Crystal record: Y6Ga2N (Fm-3m)

This crystal was modelled from Sc6Ga2N (Fm-3m) by replacing Sc by Y.

Structure relaxed by r2SCAN in our DFT code. Relaxed separately: the hybrid HSE06 (our DFT code), PBEsol (our DFT code) and the machine-learned potential MACE-MPA-0.

Computing times, on virtual CPUs of a shared AMD EPYC server
Method | k-points | One run
r2SCAN (our DFT code) | 6×6×6 | 25 s on 1 CPU
PBEsol (our DFT code) | 6×6×6 | 22 s on 1 CPU
mTASK (VASP) | 6×6×6 | not given
revTPSS (VASP) | 6×6×6 | not given
HSE06 (our DFT code) | 6×6×6 | 54 s on 6 CPUs
MACE-MPA-0 | n/a | under 1 s on 1 CPU
One run is the wall time to compute the 9-atom cell from scratch, at fixed geometry with those k-points, plus any analysis of its bands, orbitals and charges, which differs between methods.

HSE06 tends to make a metal's bands too wide and its moments too large, so a GGA is often nearer to measurement. The density of states is a broadened average over interpolated bands, and can be 20% or more from the value at the Fermi level itself.

{"space_group": "Fm-3m (No. 225)", "abc_angstrom": [9.52, 9.52, 9.52], "angles": [90, 90, 90], "sites": [["N", "4a", 0, 0, 0], ["Y", "24e", 0, 0, 0.2455], ["Ga", "8c", 0.25, 0.25, 0.25]]}

Formation energy (eV/atom): r2SCAN gives −0.709, HSE06 gives −0.684, PBEsol gives −0.680, MACE-MPA-0 gives −0.639
Volume per atom (Å³): r2SCAN gives 23.96, HSE06 gives 24.02, PBEsol gives 23.13, MACE-MPA-0 gives 24.19
Bulk modulus (GPa): r2SCAN gives 65, HSE06 gives 65, PBEsol gives 67, MACE-MPA-0 gives 66
Density of states at E_F (states/eV per atom): r2SCAN gives 0.74, HSE06 gives 0.64, PBEsol gives 0.62
Shear modulus (GPa): r2SCAN gives 43, HSE06 gives 45, PBEsol gives 45, MACE-MPA-0 gives 38
Debye temperature from elasticity (K): r2SCAN gives 327, HSE06 gives 334, PBEsol gives 333, MACE-MPA-0 gives 309

It has no band gap in r2SCAN, and the states at the Fermi level are mainly Y d. It has none in HSE06 either.

At 0 K, PBEsol finds no imaginary vibration at the zone centre, though MACE-MPA-0 finds it unstable, with imaginary vibration in a supercell of 72 atoms (down to 33i cm⁻¹).